Relaxed structures: ScHf3C2S2

Films of ScHf3C2S2 with (11-20) faces were cut to different thicknesses. Each has the bulk's composition, and bare surfaces. The in-plane lattice was held at the bulk's, and all atoms relaxed.

The (11-20) surface of ScHf3C2S2 (P3m1), 5.0 Å film, relaxed in r2SCAN:
24
Lattice="12.0177 0 0 0 5.8726 0 0 0 16.3559" pbc="T T F"
S 1.797 1.241 6.249
S 7.794 2.712 6.257
Sc 11.955 3.03 6.533
Hf 5.956 0.841 6.62
Hf 9.602 0.848 6.594
Hf 3.651 3.026 6.614
C 4.778 4.889 6.614
C 10.727 4.917 6.671
Hf 3.511 0.039 8.178
Sc 0.082 0.059 8.178
C 4.797 1.943 8.178
C 10.755 1.96 8.178
Hf 6.089 3.865 8.178
Hf 9.549 3.914 8.178
S 1.825 3.957 8.178
S 7.79 5.857 8.178
Hf 5.956 0.841 9.736
Hf 3.651 3.026 9.742
C 4.778 4.889 9.742
C 10.727 4.917 9.685
Hf 9.602 0.848 9.762
Sc 11.955 3.03 9.823
S 1.797 1.241 10.107
S 7.794 2.712 10.099

The (11-20) surface of ScHf3C2S2 (P3m1), 5.0 Å film, relaxed in PBEsol:
24
Lattice="11.9416 0 0 0 5.8136 0 0 0 16.3559" pbc="T T F"
S 1.783 1.204 6.292
S 7.746 2.707 6.298
Hf 5.933 0.847 6.632
Hf 9.535 0.845 6.604
Hf 3.609 2.992 6.635
Sc 11.889 2.997 6.554
C 4.752 4.843 6.617
C 10.667 4.863 6.673
Hf 3.476 0.042 8.178
Sc 0.085 0.052 8.178
C 4.769 1.926 8.178
C 10.689 1.93 8.178
Hf 6.055 3.827 8.178
S 1.806 3.901 8.178
Hf 9.475 3.866 8.178
S 7.74 5.808 8.178
Hf 5.933 0.847 9.724
Hf 3.609 2.992 9.721
C 4.752 4.843 9.739
C 10.667 4.863 9.683
Hf 9.535 0.845 9.752
Sc 11.889 2.997 9.801
S 1.783 1.204 10.064
S 7.746 2.707 10.058

The (11-20) surface of ScHf3C2S2 (P3m1), 6.7 Å film, relaxed in r2SCAN:
32
Lattice="12.0177 0 0 0 5.8726 0 0 0 18.0339" pbc="T T F"
S 1.815 1.231 6.221
S 7.797 2.716 6.271
Hf 5.937 0.873 6.613
Hf 3.661 3.016 6.596
Sc 0.011 3.055 6.633
C 4.783 4.899 6.616
Hf 9.548 0.838 6.713
C 10.728 4.922 6.654
Sc 0.047 0.051 8.11
C 10.779 1.932 8.091
Hf 9.54 3.85 8.079
S 1.817 3.975 8.144
Hf 3.551 0.035 8.154
C 4.778 1.957 8.168
Hf 6.024 3.882 8.161
S 7.772 5.835 8.19
S 7.772 2.899 9.843
Hf 6.024 0.945 9.873
S 1.817 1.039 9.889
Sc 0.047 2.987 9.924
Hf 3.551 2.971 9.88
C 4.778 4.894 9.866
C 10.779 4.868 9.942
Hf 9.54 0.913 9.955
Hf 9.548 3.774 11.321
Sc 0.011 0.118 11.401
Hf 3.661 0.08 11.438
C 4.783 1.963 11.418
C 10.728 1.986 11.38
Hf 5.937 3.81 11.42
S 1.815 4.167 11.813
S 7.797 5.653 11.763

The (11-20) surface of ScHf3C2S2 (P3m1), 6.7 Å film, relaxed in PBEsol:
32
Lattice="11.9416 0 0 0 5.8136 0 0 0 18.0339" pbc="T T F"
S 1.816 1.196 6.274
S 7.734 2.708 6.323
Sc 0.006 3.015 6.648
C 4.748 4.85 6.617
Hf 5.948 0.846 6.691
Hf 9.488 0.841 6.733
Hf 3.582 3.007 6.671
C 10.673 4.873 6.664
Sc 0.05 0.046 8.122
C 10.729 1.916 8.116
Hf 9.481 3.815 8.102
Hf 3.509 0.039 8.157
C 4.746 1.939 8.17
Hf 5.995 3.839 8.166
S 1.79 3.936 8.167
S 7.732 5.767 8.212
S 7.732 2.86 9.822
Hf 5.995 0.932 9.868
Hf 9.481 0.908 9.932
S 1.79 1.029 9.867
Hf 3.509 2.946 9.877
Sc 0.05 2.953 9.911
C 4.746 4.845 9.863
C 10.729 4.823 9.918
Hf 9.488 3.748 11.301
Hf 5.948 3.752 11.343
Sc 0.006 0.108 11.386
Hf 3.582 0.101 11.362
C 4.748 1.943 11.416
C 10.673 1.966 11.37
S 7.734 5.615 11.711
S 1.816 4.103 11.76

The (11-20) surface of ScHf3C2S2 (P3m1), 8.4 Å film, relaxed in r2SCAN:
40
Lattice="12.0177 0 0 0 5.8726 0 0 0 19.7118" pbc="T T F"
S 1.815 1.216 6.209
S 7.789 2.718 6.252
Hf 5.909 0.904 6.578
Hf 3.677 2.98 6.561
Sc 0.007 3.051 6.601
C 10.724 4.93 6.636
Hf 9.557 0.858 6.696
C 4.786 4.891 6.657
Sc 0.034 0.03 8.141
Hf 3.528 0.013 8.126
C 10.784 1.968 8.111
S 1.814 3.949 8.126
Hf 6.038 3.897 8.124
Hf 9.584 3.911 8.139
C 4.78 1.953 8.167
S 7.785 5.842 8.171
Hf 9.575 0.916 9.856
S 1.802 1.023 9.856
Hf 5.976 0.95 9.856
S 7.783 2.897 9.856
Sc 11.998 2.942 9.856
Hf 3.588 2.958 9.856
C 4.771 4.892 9.856
C 10.77 4.865 9.856
C 4.78 1.953 11.545
S 7.785 5.842 11.541
Sc 0.034 0.03 11.57
Hf 3.528 0.013 11.586
C 10.784 1.968 11.601
S 1.814 3.949 11.586
Hf 6.038 3.897 11.587
Hf 9.584 3.911 11.573
Hf 9.557 0.858 13.016
Hf 5.909 0.904 13.134
Sc 0.007 3.051 13.111
C 4.786 4.891 13.055
C 10.724 4.93 13.076
Hf 3.677 2.98 13.151
S 1.815 1.216 13.502
S 7.789 2.718 13.46

The (11-20) surface of ScHf3C2S2 (P3m1), 8.4 Å film, relaxed in PBEsol:
40
Lattice="11.9416 0 0 0 5.8136 0 0 0 19.7118" pbc="T T F"
S 1.812 1.188 6.253
S 7.733 2.716 6.302
Sc 11.94 3.012 6.621
Hf 5.933 0.865 6.673
Hf 9.492 0.858 6.711
Hf 3.599 2.977 6.655
C 4.754 4.846 6.659
C 10.661 4.879 6.653
Hf 3.497 0.024 8.144
C 10.723 1.943 8.13
Hf 6.011 3.845 8.146
Sc 0.037 0.027 8.158
C 4.745 1.931 8.18
S 1.793 3.905 8.156
Hf 9.512 3.867 8.161
S 7.741 5.787 8.198
Hf 5.954 0.94 9.856
Hf 9.513 0.92 9.856
S 1.777 1.011 9.856
Hf 3.549 2.931 9.856
S 7.747 2.868 9.856
Sc 11.926 2.91 9.856
C 4.742 4.842 9.856
C 10.717 4.822 9.856
C 4.745 1.931 11.532
S 7.741 5.787 11.514
Sc 0.037 0.027 11.553
Hf 3.497 0.024 11.567
C 10.723 1.943 11.582
Hf 6.011 3.845 11.566
S 1.793 3.905 11.556
Hf 9.512 3.867 11.551
Hf 5.933 0.865 13.039
Hf 9.492 0.858 13.001
Hf 3.599 2.977 13.057
Sc 11.94 3.012 13.091
C 4.754 4.846 13.053
C 10.661 4.879 13.059
S 7.733 2.716 13.41
S 1.812 1.188 13.459
